Relaxed structures: Ti8GaC4

The amount of Zr in Ti8GaC4 was varied, by putting it in place of one Ti atom (site 2 of 2) in cells of 39, 26 and 13 atoms. In each cell the atoms and the lattice relaxed.

Ti8GaC4 (I4/m), relaxed in HSE06:
{"group": "I4/m", "cell": {"a": 10.513, "c": 3.093}, "sites": [["C", "8h", 0.1548, 0.3227, 0], ["Ga", "2a", 0, 0, 0], ["Ti", "8h", 0.0421, 0.6576, 0], ["Ti", "8h", 0.1477, 0.1882, 0.5]]}

Ti8GaC4 (I4/m), relaxed in HSEsol:
{"group": "I4/m", "cell": {"a": 10.437, "c": 3.073}, "sites": [["C", "8h", 0.1548, 0.3225, 0], ["Ga", "2a", 0, 0, 0], ["Ti", "8h", 0.0421, 0.6577, 0], ["Ti", "8h", 0.1472, 0.1877, 0.5]]}

Zr substituting for Ti (site 2 of 2) in Ti8GaC4 (I4/m), 4.17% Zr, relaxed in r2SCAN:
39
Lattice="5.2865 -5.3015 -4.6807 -5.2891 -5.3042 4.6807 -5.2891 -5.3042 -4.6807" pbc="T T T"
Ga 0.02 -10.575 -6.241
C -3.418 -8.983 -6.241
C 1.596 -7.169 -6.241
C -3.653 -12.484 -4.681
Ti -1.993 -9.056 -4.677
Ti -4.843 -8.988 -4.675
Ti 1.568 -8.599 -4.691
C -1.889 -6.962 -4.674
Ti 1.623 -5.75 -4.676
Ga -5.21 -15.805 -4.61
Ga 0.079 -10.5 -3.192
Ti -3.721 -13.903 -3.11
Ti -3.666 -11.054 -3.126
Ti -6.976 -10.179 -3.102
C -3.426 -8.972 -3.115
Ti -6.844 -7.303 -3.104
C 1.636 -7.18 -3.12
Ti -0.456 -6.988 -3.115
Ti -3.319 -6.88 -3.123
Ti 3.296 -3.752 -3.124
Ti 0.447 -3.684 -3.126
Ti -5.762 -12.296 -1.56
Ti -8.604 -12.185 -1.56
Ti -4.85 -8.951 -1.56
Ti -1.986 -9.038 -1.56
C -6.931 -8.733 -1.56
Ti 1.555 -8.613 -1.56
C -1.893 -6.942 -1.56
Ti 1.658 -5.761 -1.56
Ti -1.685 -4.856 -1.56
Zr -1.437 -1.854 -1.56
Ti -6.976 -10.179 -0.018
C -3.426 -8.972 -0.005
Ti -6.844 -7.303 -0.016
Ti -0.456 -6.988 -0.005
Ti -3.319 -6.88 0.002
C -1.633 -3.457 0.032
C -6.923 -8.762 1.528
C -1.889 -6.962 1.554

Zr substituting for Ti (site 2 of 2) in Ti8GaC4 (I4/m), 4.17% Zr, relaxed in PBEsol:
39
Lattice="5.2465 -5.2612 -4.6421 -5.2509 -5.2655 4.6421 -5.2509 -5.2655 -4.6421" pbc="T T T"
Ga 0.02 -10.498 -6.189
C -3.397 -8.914 -6.189
C 1.587 -7.115 -6.189
Ti 1.55 -8.538 -4.652
Ga -5.172 -15.689 -4.573
C -3.629 -12.393 -4.643
Ti -1.976 -8.994 -4.639
Ti -4.809 -8.916 -4.634
C -1.877 -6.91 -4.637
Ti 1.615 -5.707 -4.636
Ga 0.079 -10.424 -3.164
Ti -3.701 -13.804 -3.085
Ti -3.636 -10.972 -3.101
Ti -6.933 -10.105 -3.078
C -3.398 -8.907 -3.089
Ti -6.789 -7.244 -3.079
C 1.622 -7.127 -3.094
Ti -0.454 -6.942 -3.091
Ti -3.3 -6.825 -3.097
Ti 0.442 -3.65 -3.103
Ti 3.275 -3.729 -3.097
Ti -5.721 -12.212 -1.547
Ti -8.545 -12.091 -1.547
Ti -1.969 -8.977 -1.547
Ti -4.816 -8.878 -1.547
C -6.881 -8.669 -1.547
Ti 1.538 -8.55 -1.547
C -1.88 -6.891 -1.547
Ti 1.65 -5.717 -1.547
Ti -1.68 -4.821 -1.547
Zr -1.424 -1.839 -1.547
Ti -6.933 -10.105 -0.016
C -3.398 -8.907 -0.006
Ti -6.789 -7.244 -0.015
Ti -0.454 -6.942 -0.004
Ti -3.3 -6.825 0.003
C -1.622 -3.429 0.03
C -6.873 -8.694 1.517
C -1.877 -6.91 1.542

Zr substituting for Ti (site 2 of 2) in Ti8GaC4 (I4/m), 4.17% Zr, relaxed in HSE06:
39
Lattice="5.268 -5.279 -4.6541 -5.2721 -5.283 4.6541 -5.2721 -5.283 -4.6541" pbc="T T T"
Ga 0.022 -10.528 -6.205
C -3.411 -8.944 -6.205
C 1.588 -7.137 -6.205
C -3.641 -12.432 -4.654
Ti -2 -9.015 -4.651
Ti 1.568 -8.554 -4.665
Ti 1.613 -5.725 -4.65
Ga -5.195 -15.739 -4.586
Ti -4.83 -8.95 -4.648
C -1.882 -6.936 -4.648
Ga 0.077 -10.455 -3.171
Ti -3.704 -13.837 -3.091
Ti -3.659 -11.008 -3.107
Ti -6.95 -10.141 -3.082
C -3.418 -8.934 -3.097
Ti -6.828 -7.284 -3.087
C 1.631 -7.149 -3.102
Ti -0.453 -6.961 -3.097
Ti -3.297 -6.858 -3.105
Ti 0.442 -3.667 -3.108
Ti 3.272 -3.732 -3.106
Ti -5.743 -12.252 -1.551
Ti -8.566 -12.141 -1.551
Ti -1.989 -8.994 -1.551
Ti -4.836 -8.912 -1.551
C -6.909 -8.698 -1.551
Ti 1.557 -8.568 -1.551
C -1.886 -6.915 -1.551
Ti 1.651 -5.735 -1.551
Ti -1.68 -4.836 -1.551
Zr -1.44 -1.852 -1.551
Ti -6.95 -10.141 -0.02
C -3.418 -8.934 -0.006
Ti -6.828 -7.284 -0.016
Ti -0.453 -6.961 -0.006
Ti -3.297 -6.858 0.002
C -1.629 -3.447 0.033
C -6.901 -8.73 1.518
C -1.882 -6.936 1.545

Zr substituting for Ti (site 2 of 2) in Ti8GaC4 (I4/m), 4.17% Zr, relaxed in HSEsol:
39
Lattice="5.2293 -5.2409 -4.623 -5.235 -5.2466 4.623 -5.235 -5.2466 -4.623" pbc="T T T"
Ga 0.021 -10.452 -6.164
C -3.388 -8.881 -6.164
C 1.576 -7.088 -6.164
Ga -5.159 -15.626 -4.554
C -3.616 -12.346 -4.623
Ti -1.982 -8.957 -4.62
Ti -4.796 -8.888 -4.617
Ti 1.551 -8.498 -4.634
C -1.872 -6.889 -4.617
Ti 1.601 -5.685 -4.619
Ga 0.076 -10.38 -3.151
Ti -3.684 -13.745 -3.071
Ti -3.634 -10.932 -3.086
Ti -6.903 -10.071 -3.062
C -3.393 -8.871 -3.076
Ti -6.774 -7.228 -3.066
C 1.619 -7.1 -3.082
Ti -0.452 -6.913 -3.076
Ti -3.281 -6.805 -3.085
Ti 3.253 -3.71 -3.085
Ti 0.439 -3.641 -3.088
Ti -5.705 -12.169 -1.541
Ti -8.512 -12.052 -1.541
Ti -1.971 -8.935 -1.541
Ti -4.802 -8.849 -1.541
C -6.861 -8.637 -1.541
Ti 1.54 -8.513 -1.541
C -1.876 -6.867 -1.541
Ti 1.639 -5.695 -1.541
Ti -1.671 -4.802 -1.541
Zr -1.424 -1.833 -1.541
Ti -6.903 -10.071 -0.02
C -3.393 -8.871 -0.006
Ti -6.774 -7.228 -0.016
Ti -0.452 -6.913 -0.005
Ti -3.281 -6.805 0.003
C -1.618 -3.421 0.033
C -6.853 -8.668 1.508
C -1.872 -6.889 1.535

Zr substituting for Ti (site 2 of 2) in Ti8GaC4 (I4/m), 6.25% Zr, relaxed in r2SCAN:
26
Lattice="0.0001 0.0006 6.2508 5.2964 -5.3077 -1.5631 5.3024 5.3137 1.5632" pbc="T T T"
Ti 6.868 -3.302 0.005
C 3.4 -1.662 -0.004
Ti 6.919 -0.451 -0.007
C 3.659 1.85 1.536
Ga 5.387 -5.202 1.635
C 6.899 -1.867 1.561
Ti 4.824 -1.696 1.562
Ti 1.979 -1.58 1.564
Ti 5.744 1.63 1.556
Ti 8.604 1.562 1.564
Ti 6.879 -3.289 3.121
C 3.404 -1.654 3.129
Ti 6.918 -0.447 3.131
Ti 3.609 0.442 3.126
C 7.167 1.635 3.124
Zr 3.853 3.452 3.124
Ga 5.393 -5.196 4.616
C 6.937 -1.872 4.689
Ti 4.838 -1.698 4.689
Ti 1.974 -1.588 4.687
Ti 5.746 1.626 4.694
Ti 8.598 1.555 4.687
C 3.665 1.85 4.715
Ti 3.604 0.423 6.252
C 7.167 1.632 6.253
Ti 3.744 3.31 6.253

Zr substituting for Ti (site 2 of 2) in Ti8GaC4 (I4/m), 6.25% Zr, relaxed in PBEsol:
26
Lattice="-0.0001 0.0005 6.1999 5.255 -5.2662 -1.5505 5.263 5.2742 1.5503" pbc="T T T"
Ti 6.81 -3.279 0.003
C 3.374 -1.649 -0.004
Ti 6.873 -0.446 -0.007
C 6.848 -1.852 1.548
Ti 4.787 -1.688 1.55
Ti 5.7 1.626 1.54
C 3.631 1.837 1.525
Ga 5.344 -5.164 1.619
Ti 1.96 -1.56 1.551
Ti 8.543 1.546 1.552
Ti 6.82 -3.267 3.096
C 3.378 -1.641 3.104
Ti 6.872 -0.441 3.106
Ti 3.574 0.439 3.1
C 7.111 1.626 3.099
Zr 3.827 3.428 3.098
Ga 5.35 -5.159 4.581
Ti 4.801 -1.69 4.65
Ti 1.954 -1.57 4.648
Ti 8.538 1.54 4.649
C 6.884 -1.857 4.65
Ti 5.702 1.622 4.659
C 3.636 1.839 4.675
Ti 3.57 0.42 6.2
C 7.117 1.62 6.202
Ti 3.723 3.291 6.201

Zr substituting for Ti (site 2 of 2) in Ti8GaC4 (I4/m), 6.25% Zr, relaxed in HSE06:
26
Lattice="0.0002 0.0003 6.2159 5.2778 -5.2859 -1.5541 5.2844 5.2924 1.5544" pbc="T T T"
Ti 6.851 -3.279 0.006
C 3.389 -1.657 -0.004
Ti 6.895 -0.448 -0.007
Ti 5.723 1.627 1.548
C 3.647 1.84 1.526
Ga 5.366 -5.18 1.621
C 6.872 -1.857 1.553
Ti 4.808 -1.693 1.552
Ti 1.981 -1.579 1.556
Ti 8.565 1.562 1.555
Ti 6.861 -3.268 3.103
C 3.395 -1.649 3.112
Ti 6.896 -0.444 3.114
Ti 3.6 0.44 3.108
C 7.14 1.631 3.106
Zr 3.832 3.43 3.107
Ga 5.371 -5.172 4.596
C 6.915 -1.863 4.663
Ti 4.824 -1.691 4.664
Ti 1.98 -1.586 4.66
Ti 5.726 1.62 4.668
Ti 8.558 1.555 4.662
C 3.652 1.839 4.69
Ti 3.593 0.419 6.217
C 7.14 1.629 6.218
Ti 3.725 3.285 6.218

Zr substituting for Ti (site 2 of 2) in Ti8GaC4 (I4/m), 6.25% Zr, relaxed in HSEsol:
26
Lattice="0.0003 0.0004 6.1746 5.2388 -5.2471 -1.5438 5.2474 5.2556 1.5443" pbc="T T T"
Ti 6.796 -3.26 0.006
C 3.362 -1.645 -0.004
Ti 6.846 -0.444 -0.007
C 6.823 -1.844 1.543
Ti 4.772 -1.682 1.542
Ti 1.961 -1.561 1.546
Ti 8.509 1.548 1.545
Ti 5.682 1.617 1.536
C 3.62 1.828 1.516
Ga 5.328 -5.14 1.613
Ti 6.807 -3.248 3.083
C 3.369 -1.637 3.091
Ti 6.846 -0.44 3.093
Ti 3.572 0.438 3.088
C 7.089 1.622 3.086
Zr 3.811 3.413 3.086
Ga 5.334 -5.133 4.563
C 6.866 -1.85 4.632
Ti 4.788 -1.681 4.633
Ti 1.958 -1.569 4.629
Ti 8.502 1.539 4.631
Ti 5.685 1.611 4.638
C 3.626 1.828 4.659
Ti 3.565 0.417 6.175
C 7.091 1.618 6.177
Ti 3.706 3.268 6.176

Zr substituting for Ti (site 2 of 2) in Ti8GaC4 (I4/m), 12.5% Zr, relaxed in r2SCAN:
13
Lattice="0 0 3.1364 -5.3032 5.3496 1.5682 -5.3138 -5.3591 1.5682" pbc="T T T"
Ga -5.163 -5.157 1.568
C -3.704 -1.881 1.568
Ti -4.862 1.578 1.568
Ti -2.008 1.563 1.568
Ti -3.722 -3.306 3.136
C -7.229 -1.69 3.136
Ti -3.707 -0.467 3.136
Ti -7.032 0.414 3.136
C -3.447 1.627 3.136
Zr -6.744 3.456 3.136
Ti -5.795 -1.734 4.705
Ti -8.652 -1.629 4.705
C -6.951 1.811 4.705

Zr substituting for Ti (site 2 of 2) in Ti8GaC4 (I4/m), 12.5% Zr, relaxed in PBEsol:
13
Lattice="0 0 3.1121 -5.2588 5.31 1.5561 -5.2706 -5.3208 1.5561" pbc="T T T"
Ga -5.129 -5.122 1.556
C -3.669 -1.867 1.556
Ti -1.987 1.55 1.556
Ti -4.822 1.568 1.556
Ti -3.699 -3.285 3.112
C -7.168 -1.678 3.112
Ti -3.665 -0.462 3.112
Ti -6.982 0.408 3.112
C -3.416 1.616 3.112
Zr -6.682 3.427 3.112
Ti -5.746 -1.726 4.668
Ti -8.586 -1.612 4.668
C -6.894 1.799 4.668

Zr substituting for Ti (site 2 of 2) in Ti8GaC4 (I4/m), 12.5% Zr, relaxed in HSE06:
13
Lattice="0 0 3.1182 -5.2848 5.3306 1.5591 -5.2946 -5.3393 1.5591" pbc="T T T"
Ga -5.15 -5.127 1.559
C -3.691 -1.872 1.559
Ti -4.845 1.572 1.559
Ti -2.012 1.562 1.559
Ti -3.702 -3.286 3.118
C -7.202 -1.685 3.118
Ti -3.688 -0.467 3.118
Ti -7.008 0.413 3.118
C -3.439 1.622 3.118
Zr -6.722 3.435 3.118
Ti -5.773 -1.729 4.677
Ti -8.613 -1.628 4.677
C -6.925 1.799 4.677

Zr substituting for Ti (site 2 of 2) in Ti8GaC4 (I4/m), 12.5% Zr, relaxed in HSEsol:
13
Lattice="0 0 3.0976 -5.2464 5.2906 1.5488 -5.2596 -5.3027 1.5488" pbc="T T T"
Ga -5.115 -5.09 1.549
C -3.665 -1.861 1.549
Ti -1.992 1.546 1.549
Ti -4.811 1.559 1.549
Ti -3.681 -3.268 3.098
C -7.155 -1.677 3.098
Ti -3.663 -0.465 3.098
Ti -6.96 0.406 3.098
C -3.414 1.61 3.098
Zr -6.669 3.414 3.098
Ti -5.734 -1.723 4.646
Ti -8.56 -1.613 4.646
C -6.877 1.785 4.646
